Relaxed structures: MoGe2

Films of MoGe2 were cut with (001) or (100) faces. Each has the bulk's composition, and bare surfaces. The in-plane lattice was held at the bulk's, and all atoms relaxed.

The (001) surface of MoGe2 (Pnma), 8.5 Å film, relaxed in PBEsol (GPAW):
12
Lattice="6.3222 0 0 0 3.4346 0 0 0 20.2049" pbc="T T F"
Mo 1.517 2.576 6.64
Ge 6.047 0.859 7.033
Ge 3.983 2.576 7.401
Ge 2.312 0.859 8.35
Ge 0.395 2.576 9.164
Mo 4.712 0.859 9.359
Mo 1.551 0.859 10.846
Ge 3.556 2.576 11.041
Ge 5.474 0.859 11.855
Ge 0.822 2.576 12.804
Ge 2.886 0.859 13.172
Mo 4.678 2.576 13.565
